Relaxed structures: GaInN2

The amount of O in GaInN2 was varied, by putting it in place of one N atom (next to 1 Ga and 3 In) in cells of 36, 16 and 8 atoms. In each cell the atoms and the lattice relaxed.

O substituting for N (next to 1 Ga and 3 In) in GaInN2 (P3m1), 5.56% O, relaxed in PBEsol (VASP):
{"group": "R3m", "cell": {"a": 10.065, "c": 16.584}, "sites": [["Ga", "3a", 0, 0, 0.1095], ["Ga", "3a", 0, 0, 0.4491], ["Ga", "3a", 0, 0, 0.7773], ["Ga", "18c", 0.0002, 0.3343, 0.1104], ["In", "9b", 0.2203, 0.4405, 0.9421], ["In", "9b", 0.2219, 0.111, 0.6107], ["In", "9b", 0.2219, 0.4439, 0.6109], ["N", "3a", 0, 0, 0.6609], ["N", "3a", 0, 0, 0.9936], ["N", "9b", 0.2212, 0.1106, 0.4788], ["N", "9b", 0.2217, 0.1109, 0.1453], ["N", "9b", 0.2222, 0.4443, 0.4796], ["N", "18c", 0.0003, 0.3318, 0.3275], ["O", "3a", 0, 0, 0.3302]]}

O substituting for N (next to 1 Ga and 3 In) in GaInN2 (P3m1), 12.5% O, relaxed in PBEsol (VASP):
16
Lattice="-3.3462 0.0016 5.5777 3.3462 0.0016 5.5777 3.3462 5.7953 0.0017" pbc="T T T"
N 1.682 0.963 1.963
N 3.346 3.859 1.961
In 0 0.004 2.807
In 1.676 2.89 2.818
N 0 0.005 4.998
N 1.673 2.899 5.006
Ga 3.346 3.872 5.489
Ga -1.67 0.963 5.608
Ga 1.67 0.963 5.608
Ga 0 3.869 5.599
O 3.346 3.874 7.434
N 1.664 0.965 7.541
In 0 0.012 8.421
In 1.67 2.892 8.396
N 0 0.006 10.599
N 1.673 2.9 10.584

O substituting for N (next to 1 Ga and 3 In) in GaInN2 (P3m1), 25% O, relaxed in PBEsol (VASP):
8
Lattice="3.3283 0 0 -1.6642 -2.8824 0 0 0 -11.3666" pbc="T T T"
Ga 0 -1.922 -11.282
N 0 -1.922 -9.338
In 0 0 -8.53
N 0 0 -6.319
Ga 0 -1.922 -5.783
O 0 -1.922 -3.86
In 0 0 -2.726
N 0 0 -0.469
